Trigonal MgCd2Zn3O6 from first principles

This crystal was built from CdZnO2 (P3m1; itself made from ZnO by substitution) by replacing 33.3% of the Cd by Mg in an ordered pattern.

How was it computed?
The geometry is from PBEsol (our DFT code, 420 eV cutoff) under symmetry constraints. Single-point runs followed with the hybrid HSEsol (VASP). Values from the machine-learned potential SevenNet-0 follow a separate relaxation.

Computing times, on virtual CPUs of a shared Intel Xeon (Granite Rapids) server
Method | k-points | One run
PBEsol (our DFT code) | 4×5×5 | 63 s on 1 CPU
r2SCAN+D4 (our DFT code) | 4×5×5 | 59 s on 1 CPU
HSEsol (VASP) | 2×3×3 | not given
SevenNet-0 | n/a | under 1 s on 1 CPU
One run is the wall time to compute the 12-atom cell from scratch, at fixed geometry with those k-points, plus any analysis of its bands, orbitals and charges, which differs between methods.

What does the calculation predict?
Band gap (eV): PBEsol gives 0.62, HSEsol gives 2.15
Formation energy (eV/atom): PBEsol gives −1.491, SevenNet-0 gives −1.501
Volume per atom (Å³): PBEsol gives 13.11, SevenNet-0 gives 13.82
Bulk modulus (GPa): PBEsol gives 123, SevenNet-0 gives 114
Harmonic-mean electron mass (m_e): PBEsol gives 0.133
Harmonic-mean hole mass (m_e): PBEsol gives 0.40

In PBEsol the gap is direct in this ordered cell; the valence edge is mainly O p; the conduction edge is mainly Zn s, O s and Cd s.

What is known of its stability?
At 0 K, PBEsol finds no imaginary vibration at the zone centre. Its PBEsol energy of mixing from CdZnO2 and MgZnO2 in the P3m1 structure is −6 meV/atom.

Where are the atoms?
The crystal is trigonal (P31m). Its primitive cell in fractional coordinates:
a, b, c = 5.405, 5.798, 5.798 Å; α, β, γ = 60°, 90°, 90°
O 0.1384 0.0263 0
O 0.1384 0.3333 0.307
O 0.1384 0.6404 0.693
O 0.6308 0.3333 0
O 0.5897 0.6667 0.3333
O 0.5897 0 0.6667
Zn 0.4991 0.0077 0
Zn 0.4991 0.3333 0.3256
Zn 0.4991 0.659 0.6744
Mg 0.9994 0.3333 0
Cd 0.998 0.6667 0.3333
Cd 0.998 0 0.6667